Relaxed structures: BeCdHgS3

One point defect at a time was put into BeCdHgS3: S vacancy (next to 3 Cd and 1 Hg); Hg vacancy; S-on-Hg antisite. The perfect cell has 24 atoms. Its lattice was held, and the atoms relaxed.

BeCdHgS3 (P3m1), relaxed in vdW-DF3-opt2 (Quantum ESPRESSO):
{"group": "P3m1", "cell": {"a": 3.892, "c": 9.893}, "sites": [["Be", "1a", 0, 0, 0.9977], ["Cd", "1b", "1/3", "2/3", 0.3103], ["Hg", "1c", "2/3", "1/3", 0.6729], ["S", "1a", 0, 0, 0.7906], ["S", "1b", "1/3", "2/3", 0.0565], ["S", "1c", "2/3", "1/3", 0.422]]}

A neutral S vacancy (next to 3 Cd and 1 Hg) in BeCdHgS3 (P3m1), 24-atom cell, relaxed in r2SCAN (VASP):
{"group": "P3m1", "cell": {"a": 7.813, "c": 9.882}, "sites": [["Be", "1a", 0, 0, 0.0008], ["Be", "3d", 0.008, 0.504, 0.9889], ["Cd", "1c", "2/3", "1/3", 0.3024], ["Cd", "3d", 0.1591, 0.3183, 0.3207], ["Hg", "1b", "1/3", "2/3", 0.5272], ["Hg", "3d", 0.3584, 0.1792, 0.7139], ["S", "1a", 0, 0, 0.7971], ["S", "1c", "2/3", "1/3", 0.0464], ["S", "3d", 0.0479, 0.5239, 0.7798], ["S", "3d", 0.1693, 0.3386, 0.0651], ["S", "3d", 0.3424, 0.1712, 0.4333]]}

A neutral S vacancy (next to 3 Cd and 1 Hg) in BeCdHgS3 (P3m1), 24-atom cell, relaxed in PBEsol (VASP):
{"group": "P3m1", "cell": {"a": 7.759, "c": 9.785}, "sites": [["Be", "1c", "2/3", "1/3", 0.0039], ["Be", "3d", 0.1625, 0.3251, 0.9895], ["Cd", "1b", "1/3", "2/3", 0.3017], ["Cd", "3d", 0.3413, 0.1707, 0.3232], ["Hg", "1a", 0, 0, 0.536], ["Hg", "3d", 0.0232, 0.5116, 0.7098], ["S", "1b", "1/3", "2/3", 0.0448], ["S", "1c", "2/3", "1/3", 0.7974], ["S", "3d", 0.0094, 0.5047, 0.4334], ["S", "3d", 0.142, 0.2839, 0.7774], ["S", "3d", 0.3275, 0.1637, 0.0652]]}

A neutral Hg vacancy in BeCdHgS3 (P3m1), 24-atom cell, relaxed in r2SCAN (VASP):
{"group": "P3m1", "cell": {"a": 7.813, "c": 9.882}, "sites": [["Be", "1c", "2/3", "1/3", 0.9959], ["Be", "3d", 0.1658, 0.3316, 0.9875], ["Cd", "1b", "1/3", "2/3", 0.309], ["Cd", "3d", 0.3196, 0.1598, 0.3143], ["Hg", "3d", 0.0186, 0.5093, 0.6867], ["S", "1a", 0, 0, 0.4376], ["S", "1b", "1/3", "2/3", 0.0499], ["S", "1c", "2/3", "1/3", 0.7852], ["S", "3d", 0.1486, 0.2972, 0.7796], ["S", "3d", 0.335, 0.1675, 0.0562], ["S", "3d", 0.5004, 0.0008, 0.4254]]}

A neutral Hg vacancy in BeCdHgS3 (P3m1), 24-atom cell, relaxed in PBEsol (VASP):
{"group": "P3m1", "cell": {"a": 7.759, "c": 9.785}, "sites": [["Be", "1c", "2/3", "1/3", 0.9971], ["Be", "3d", 0.1658, 0.3315, 0.9881], ["Cd", "1b", "1/3", "2/3", 0.3089], ["Cd", "3d", 0.3191, 0.1595, 0.3143], ["Hg", "3d", 0.0195, 0.5097, 0.688], ["S", "1a", 0, 0, 0.4391], ["S", "1b", "1/3", "2/3", 0.0488], ["S", "1c", "2/3", "1/3", 0.7845], ["S", "3d", 0.1465, 0.2931, 0.7781], ["S", "3d", 0.3347, 0.1674, 0.0556], ["S", "3d", 0.5005, 0.0009, 0.4255]]}

A neutral Hg vacancy in BeCdHgS3 (P3m1), 24-atom cell, relaxed in vdW-DF3-opt2 (Quantum ESPRESSO):
{"group": "P3m1", "cell": {"a": 7.783, "c": 9.893}, "sites": [["Be", "1c", "2/3", "1/3", 0.9976], ["Be", "3d", 0.1651, 0.3303, 0.9872], ["Cd", "1b", "1/3", "2/3", 0.3062], ["Cd", "3d", 0.3166, 0.1583, 0.3145], ["Hg", "3d", 0.02, 0.51, 0.6866], ["S", "1a", 0, 0, 0.4442], ["S", "1b", "1/3", "2/3", 0.0469], ["S", "1c", "2/3", "1/3", 0.7868], ["S", "3d", 0.1449, 0.2897, 0.7787], ["S", "3d", 0.334, 0.167, 0.0564], ["S", "3d", 0.5003, 0.0006, 0.425]]}

A neutral S-on-Hg antisite in BeCdHgS3 (P3m1), 24-atom cell, spin-polarized, relaxed in r2SCAN (VASP):
{"group": "P3m1", "cell": {"a": 7.813, "c": 9.882}, "sites": [["Be", "1c", "2/3", "1/3", 0.9944], ["Be", "3d", 0.1658, 0.3316, 0.9963], ["Cd", "1b", "1/3", "2/3", 0.3099], ["Cd", "3d", 0.3662, 0.1831, 0.3118], ["Hg", "3d", 0.0158, 0.5079, 0.6984], ["S", "1a", 0, 0, 0.3891], ["S", "1a", 0, 0, 0.5917], ["S", "1b", "1/3", "2/3", 0.0545], ["S", "1c", "2/3", "1/3", 0.7895], ["S", "3d", 0.0069, 0.5034, 0.4338], ["S", "3d", 0.1522, 0.3044, 0.7903], ["S", "3d", 0.336, 0.168, 0.0597]]}

A neutral S-on-Hg antisite in BeCdHgS3 (P3m1), 24-atom cell, spin-polarized, relaxed in PBEsol (VASP):
{"group": "P3m1", "cell": {"a": 7.759, "c": 9.785}, "sites": [["Be", "1a", 0, 0, 0.9961], ["Be", "3d", 0.0019, 0.501, 0.9978], ["Cd", "1c", "2/3", "1/3", 0.3093], ["Cd", "3d", 0.151, 0.302, 0.3122], ["Hg", "3d", 0.3489, 0.1745, 0.6978], ["S", "1a", 0, 0, 0.7889], ["S", "1b", "1/3", "2/3", 0.3884], ["S", "1b", "1/3", "2/3", 0.5951], ["S", "1c", "2/3", "1/3", 0.0532], ["S", "3d", 0.0308, 0.5154, 0.7894], ["S", "3d", 0.1654, 0.3308, 0.0588], ["S", "3d", 0.3407, 0.1703, 0.4337]]}
